Relaxed structures: In4AlP5

In In4AlP5, one In atom in 12 (site 2 of 4) was replaced by Cd or Pb. All runs used one cell of 30 atoms, in which the atoms and the lattice relaxed.

In4AlP5 (Cm), relaxed in PBEsol (VASP):
{"group": "Cm", "cell": {"a": 7.099, "b": 4.099, "c": 16.897, "beta": 98.06}, "sites": [["Al", "2a", 0.0001, 0, 0.9999], ["In", "2a", 0.1021, 0.5, 0.8071], ["In", "2a", 0.201, 0, 0.6023], ["In", "2a", 0.2992, 0.5, 0.3978], ["In", "2a", 0.3979, 0, 0.1935], ["P", "2a", 0.047, 0, 0.1408], ["P", "2a", 0.1534, 0.5, 0.9599], ["P", "2a", 0.251, 0, 0.754], ["P", "2a", 0.35, 0.5, 0.5495], ["P", "2a", 0.4482, 0, 0.3451]]}

Cd substituting for In (site 2 of 4) in In4AlP5 (Cm), 1 in 12, relaxed in PBEsol (VASP):
30
Lattice="-6.1382 3.5469 -0.0003 -0.0025 7.0893 0.0003 -2.0466 -1.1816 -16.7387" pbc="T T T"
P -2.047 1.181 -16.069
P -4.093 4.728 -16.064
P -6.142 8.273 -16.069
In -2.049 1.175 -13.511
In -4.093 4.728 -13.507
In -6.148 8.274 -13.511
P -6.138 3.547 -12.623
P -2.051 3.536 -12.624
P -4.104 7.092 -12.624
In -6.151 3.539 -10.077
In -2.046 3.56 -10.077
In -4.081 7.084 -10.077
P -4.093 2.364 -9.188
P -6.14 5.91 -9.188
P -2.049 5.908 -9.196
Cd -2.046 5.91 -6.676
In -4.091 2.365 -6.635
In -6.138 5.91 -6.635
P -2.047 1.171 -5.777
P -4.084 4.733 -5.777
P -6.15 8.278 -5.777
In -2.045 1.194 -3.26
In -4.1 4.724 -3.26
In -6.129 8.268 -3.26
P -6.145 3.543 -2.357
P -2.046 3.554 -2.354
P -4.086 7.087 -2.354
Al -0.001 0 -0.002
Al -2.046 3.547 0.001
Al -4.092 7.09 0.001

Pb substituting for In (site 2 of 4) in In4AlP5 (Cm), 1 in 12, spin-polarized, relaxed in PBEsol (VASP):
30
Lattice="-6.171 3.5585 0.0024 0.0038 7.1235 -0.0024 -2.0485 -1.1827 -16.8763" pbc="T T T"
Al -4.103 2.385 -16.857
Al -6.153 5.936 -16.857
Al -2.048 5.939 -16.867
P -2.045 1.191 -16.202
P -4.097 4.756 -16.183
P -6.158 8.316 -16.202
In -2.05 1.182 -13.64
In -4.097 4.756 -13.626
In -6.169 8.315 -13.64
P -6.154 3.568 -12.756
P -2.044 3.551 -12.754
P -4.114 7.136 -12.754
In -2.046 3.542 -10.214
In -6.143 3.575 -10.216
In -4.122 7.139 -10.214
P -2.043 5.942 -9.425
P -4.104 2.379 -9.285
P -6.159 5.938 -9.285
In -4.114 2.373 -6.735
In -6.169 5.933 -6.735
Pb -2.052 5.936 -6.721
P -2.055 1.305 -5.756
P -4.208 4.692 -5.755
P -6.064 8.25 -5.756
In -2.062 1.203 -3.218
In -4.134 4.735 -3.215
In -6.156 8.295 -3.218
P -6.189 3.548 -2.345
P -2.058 3.575 -2.344
P -4.101 7.112 -2.344
